Relaxed structures: Mg2AgF5

Biaxial strain was applied to Mg2AgF5 in the (001) plane. Positive strain is tensile. Indices refer to the conventional cell of the ordered crystal (Cmcm). The atoms and the rest of the lattice relaxed, so that the only stress is the imposed one.

Mg2AgF5 (Cmcm), relaxed in r2SCAN+D4:
{"group": "Cmcm", "cell": {"a": 3.892, "b": 10.071, "c": 9.983}, "sites": [["Ag", "4c", 0, 0.0654, 0.25], ["F", "4c", 0, 0.3076, 0.25], ["F", "8f", 0, 0.1753, 0.5352], ["F", "8f", 0, 0.4541, 0.6135], ["Mg", "8f", 0, 0.3567, 0.0606]]}

Mg2AgF5 (Cmcm), relaxed in HISS+SOC:
{"group": "Cmcm", "cell": {"a": 3.889, "b": 10.269, "c": 10.057}, "sites": [["Ag", "4c", 0, 0.0742, 0.75], ["F", "4c", 0, 0.3106, 0.75], ["F", "8f", 0, 0.1775, 0.0343], ["F", "8f", 0, 0.4558, 0.1122], ["Mg", "8f", 0, 0.358, 0.56]]}

Mg2AgF5 (Cmcm), -2% biaxial strain in the (001) plane, relaxed in HSE06:
{"group": "Cmcm", "cell": {"a": 3.819, "b": 10.108, "c": 10.285}, "sites": [["Ag", "4c", 0, 0.0725, 0.75], ["F", "4c", 0, 0.313, 0.75], ["F", "8f", 0, 0.1775, 0.0374], ["F", "8f", 0, 0.4533, 0.1102], ["Mg", "8f", 0, 0.3582, 0.5625]]}

Mg2AgF5 (Cmcm), -2% biaxial strain in the (001) plane, relaxed in PBEsol:
{"group": "Cmcm", "cell": {"a": 3.81, "b": 10.047, "c": 10.197}, "sites": [["Ag", "4c", 0, 0.0694, 0.75], ["F", "4c", 0, 0.3093, 0.75], ["F", "8f", 0, 0.1762, 0.0364], ["F", "8f", 0, 0.4526, 0.1125], ["Mg", "8f", 0, 0.3574, 0.563]]}

Mg2AgF5 (Cmcm), -2% biaxial strain in the (001) plane, relaxed in r2SCAN:
{"group": "Cmcm", "cell": {"a": 3.819, "b": 9.938, "c": 10.194}, "sites": [["Ag", "4c", 0, 0.0653, 0.75], ["F", "4c", 0, 0.3103, 0.75], ["F", "8f", 0, 0.1752, 0.0371], ["F", "8f", 0, 0.4518, 0.1117], ["Mg", "8f", 0, 0.357, 0.5627]]}

Mg2AgF5 (Cmcm), -2% biaxial strain in the (001) plane, relaxed in r2SCAN+D4:
{"group": "Cmcm", "cell": {"a": 3.814, "b": 9.869, "c": 10.167}, "sites": [["Ag", "4c", 0, 0.0629, 0.25], ["F", "4c", 0, 0.3098, 0.25], ["F", "8f", 0, 0.1747, 0.5375], ["F", "8f", 0, 0.4512, 0.6118], ["Mg", "8f", 0, 0.3567, 0.0628]]}

Mg2AgF5 (Cmcm), -2% biaxial strain in the (001) plane, relaxed in HISS+SOC:
{"group": "Cmcm", "cell": {"a": 3.811, "b": 10.063, "c": 10.236}, "sites": [["Ag", "4c", 0, 0.0722, 0.75], ["F", "4c", 0, 0.3126, 0.75], ["F", "8f", 0, 0.177, 0.037], ["F", "8f", 0, 0.4531, 0.1106], ["Mg", "8f", 0, 0.3581, 0.5622]]}

Mg2AgF5 (Cmcm), -1% biaxial strain in the (001) plane, relaxed in HSE06:
{"group": "Cmcm", "cell": {"a": 3.858, "b": 10.211, "c": 10.19}, "sites": [["Ag", "4c", 0, 0.0734, 0.25], ["F", "4c", 0, 0.312, 0.25], ["F", "8f", 0, 0.1777, 0.5361], ["F", "8f", 0, 0.4547, 0.611], ["Mg", "8f", 0, 0.3581, 0.0614]]}

Mg2AgF5 (Cmcm), -1% biaxial strain in the (001) plane, relaxed in PBEsol:
{"group": "Cmcm", "cell": {"a": 3.849, "b": 10.149, "c": 10.101}, "sites": [["Ag", "4c", 0, 0.0706, 0.75], ["F", "4c", 0, 0.3082, 0.75], ["F", "8f", 0, 0.1764, 0.0352], ["F", "8f", 0, 0.4541, 0.1133], ["Mg", "8f", 0, 0.3574, 0.5617]]}

Mg2AgF5 (Cmcm), -1% biaxial strain in the (001) plane, relaxed in r2SCAN:
{"group": "Cmcm", "cell": {"a": 3.858, "b": 10.039, "c": 10.098}, "sites": [["Ag", "4c", 0, 0.0665, 0.25], ["F", "4c", 0, 0.3091, 0.25], ["F", "8f", 0, 0.1755, 0.5359], ["F", "8f", 0, 0.4533, 0.6126], ["Mg", "8f", 0, 0.357, 0.0615]]}

Mg2AgF5 (Cmcm), -1% biaxial strain in the (001) plane, relaxed in r2SCAN+D4:
{"group": "Cmcm", "cell": {"a": 3.853, "b": 9.97, "c": 10.072}, "sites": [["Ag", "4c", 0, 0.0642, 0.25], ["F", "4c", 0, 0.3086, 0.25], ["F", "8f", 0, 0.175, 0.5364], ["F", "8f", 0, 0.4527, 0.6127], ["Mg", "8f", 0, 0.3567, 0.0617]]}

Mg2AgF5 (Cmcm), -1% biaxial strain in the (001) plane, relaxed in HISS+SOC:
{"group": "Cmcm", "cell": {"a": 3.85, "b": 10.166, "c": 10.144}, "sites": [["Ag", "4c", 0, 0.0732, 0.25], ["F", "4c", 0, 0.3115, 0.25], ["F", "8f", 0, 0.1772, 0.5357], ["F", "8f", 0, 0.4545, 0.6114], ["Mg", "8f", 0, 0.358, 0.0611]]}

Mg2AgF5 (Cmcm), +1% biaxial strain in the (001) plane, relaxed in HSE06:
{"group": "Cmcm", "cell": {"a": 3.935, "b": 10.417, "c": 10.02}, "sites": [["Ag", "4c", 0, 0.0754, 0.75], ["F", "4c", 0, 0.3105, 0.75], ["F", "8f", 0, 0.1782, 0.0335], ["F", "8f", 0, 0.457, 0.1125], ["Mg", "8f", 0, 0.3581, 0.5593]]}

Mg2AgF5 (Cmcm), +1% biaxial strain in the (001) plane, relaxed in PBEsol:
{"group": "Cmcm", "cell": {"a": 3.927, "b": 10.354, "c": 9.929}, "sites": [["Ag", "4c", 0, 0.0728, 0.25], ["F", "4c", 0, 0.3065, 0.25], ["F", "8f", 0, 0.177, 0.5328], ["F", "8f", 0, 0.4567, 0.6148], ["Mg", "8f", 0, 0.3573, 0.0594]]}

Mg2AgF5 (Cmcm), +1% biaxial strain in the (001) plane, relaxed in r2SCAN:
{"group": "Cmcm", "cell": {"a": 3.936, "b": 10.242, "c": 9.927}, "sites": [["Ag", "4c", 0, 0.0688, 0.75], ["F", "4c", 0, 0.3074, 0.75], ["F", "8f", 0, 0.1762, 0.0335], ["F", "8f", 0, 0.4559, 0.1141], ["Mg", "8f", 0, 0.357, 0.5593]]}

Mg2AgF5 (Cmcm), +1% biaxial strain in the (001) plane, relaxed in r2SCAN+D4:
{"group": "Cmcm", "cell": {"a": 3.931, "b": 10.171, "c": 9.901}, "sites": [["Ag", "4c", 0, 0.0667, 0.75], ["F", "4c", 0, 0.3068, 0.75], ["F", "8f", 0, 0.1757, 0.0341], ["F", "8f", 0, 0.4555, 0.1142], ["Mg", "8f", 0, 0.3567, 0.5595]]}

Mg2AgF5 (Cmcm), +1% biaxial strain in the (001) plane, relaxed in HISS+SOC:
{"group": "Cmcm", "cell": {"a": 3.927, "b": 10.371, "c": 9.976}, "sites": [["Ag", "4c", 0, 0.0752, 0.75], ["F", "4c", 0, 0.3098, 0.75], ["F", "8f", 0, 0.1778, 0.033], ["F", "8f", 0, 0.457, 0.1129], ["Mg", "8f", 0, 0.358, 0.559]]}

Mg2AgF5 (Cmcm), +2% biaxial strain in the (001) plane, relaxed in HSE06:
{"group": "Cmcm", "cell": {"a": 3.974, "b": 10.52, "c": 9.943}, "sites": [["Ag", "4c", 0, 0.0764, 0.25], ["F", "4c", 0, 0.31, 0.25], ["F", "8f", 0, 0.1786, 0.5321], ["F", "8f", 0, 0.458, 0.6131], ["Mg", "8f", 0, 0.3581, 0.0583]]}

Mg2AgF5 (Cmcm), +2% biaxial strain in the (001) plane, relaxed in PBEsol:
{"group": "Cmcm", "cell": {"a": 3.966, "b": 10.457, "c": 9.853}, "sites": [["Ag", "4c", 0, 0.074, 0.75], ["F", "4c", 0, 0.306, 0.75], ["F", "8f", 0, 0.1774, 0.0316], ["F", "8f", 0, 0.4578, 0.1154], ["Mg", "8f", 0, 0.3573, 0.5583]]}

Mg2AgF5 (Cmcm), +2% biaxial strain in the (001) plane, relaxed in r2SCAN:
{"group": "Cmcm", "cell": {"a": 3.975, "b": 10.344, "c": 9.851}, "sites": [["Ag", "4c", 0, 0.0699, 0.75], ["F", "4c", 0, 0.3068, 0.75], ["F", "8f", 0, 0.1766, 0.0323], ["F", "8f", 0, 0.4571, 0.1148], ["Mg", "8f", 0, 0.357, 0.5583]]}

Mg2AgF5 (Cmcm), +2% biaxial strain in the (001) plane, relaxed in r2SCAN+D4:
{"group": "Cmcm", "cell": {"a": 3.97, "b": 10.272, "c": 9.824}, "sites": [["Ag", "4c", 0, 0.0679, 0.25], ["F", "4c", 0, 0.3061, 0.25], ["F", "8f", 0, 0.1761, 0.5329], ["F", "8f", 0, 0.4567, 0.6149], ["Mg", "8f", 0, 0.3567, 0.0585]]}

Mg2AgF5 (Cmcm), +2% biaxial strain in the (001) plane, relaxed in HISS+SOC:
{"group": "Cmcm", "cell": {"a": 3.966, "b": 10.474, "c": 9.901}, "sites": [["Ag", "4c", 0, 0.0763, 0.25], ["F", "4c", 0, 0.3093, 0.25], ["F", "8f", 0, 0.1782, 0.5317], ["F", "8f", 0, 0.458, 0.6135], ["Mg", "8f", 0, 0.358, 0.058]]}

Mg2AgF5 (Cmcm), +2% biaxial strain in the (001) plane, other dimensions held, relaxed in HSE06:
{"group": "Cmcm", "cell": {"a": 3.974, "b": 10.52, "c": 10.103}, "sites": [["Ag", "4c", 0, 0.0774, 0.25], ["F", "4c", 0, 0.3113, 0.25], ["F", "8f", 0, 0.179, 0.5326], ["F", "8f", 0, 0.4577, 0.612], ["Mg", "8f", 0, 0.3583, 0.0589]]}

Mg2AgF5 (Cmcm), +2% biaxial strain in the (001) plane, other dimensions held, relaxed in PBEsol:
{"group": "Cmcm", "cell": {"a": 3.966, "b": 10.457, "c": 10.012}, "sites": [["Ag", "4c", 0, 0.0753, 0.75], ["F", "4c", 0, 0.3075, 0.75], ["F", "8f", 0, 0.1778, 0.0319], ["F", "8f", 0, 0.4574, 0.1143], ["Mg", "8f", 0, 0.3575, 0.5591]]}

Mg2AgF5 (Cmcm), +2% biaxial strain in the (001) plane, other dimensions held, relaxed in r2SCAN:
{"group": "Cmcm", "cell": {"a": 3.975, "b": 10.344, "c": 10.009}, "sites": [["Ag", "4c", 0, 0.0712, 0.75], ["F", "4c", 0, 0.3084, 0.75], ["F", "8f", 0, 0.177, 0.0326], ["F", "8f", 0, 0.4566, 0.1137], ["Mg", "8f", 0, 0.3572, 0.559]]}

Mg2AgF5 (Cmcm), +2% biaxial strain in the (001) plane, other dimensions held, relaxed in r2SCAN+D4:
{"group": "Cmcm", "cell": {"a": 3.97, "b": 10.272, "c": 9.982}, "sites": [["Ag", "4c", 0, 0.0693, 0.25], ["F", "4c", 0, 0.3079, 0.25], ["F", "8f", 0, 0.1765, 0.5331], ["F", "8f", 0, 0.4562, 0.6138], ["Mg", "8f", 0, 0.3569, 0.0592]]}

Mg2AgF5 (Cmcm), +2% biaxial strain in the (001) plane, other dimensions held, relaxed in HISS+SOC:
{"group": "Cmcm", "cell": {"a": 3.966, "b": 10.474, "c": 10.057}, "sites": [["Ag", "4c", 0, 0.0773, 0.25], ["F", "4c", 0, 0.3107, 0.25], ["F", "8f", 0, 0.1786, 0.5321], ["F", "8f", 0, 0.4576, 0.6124], ["Mg", "8f", 0, 0.3582, 0.0587]]}
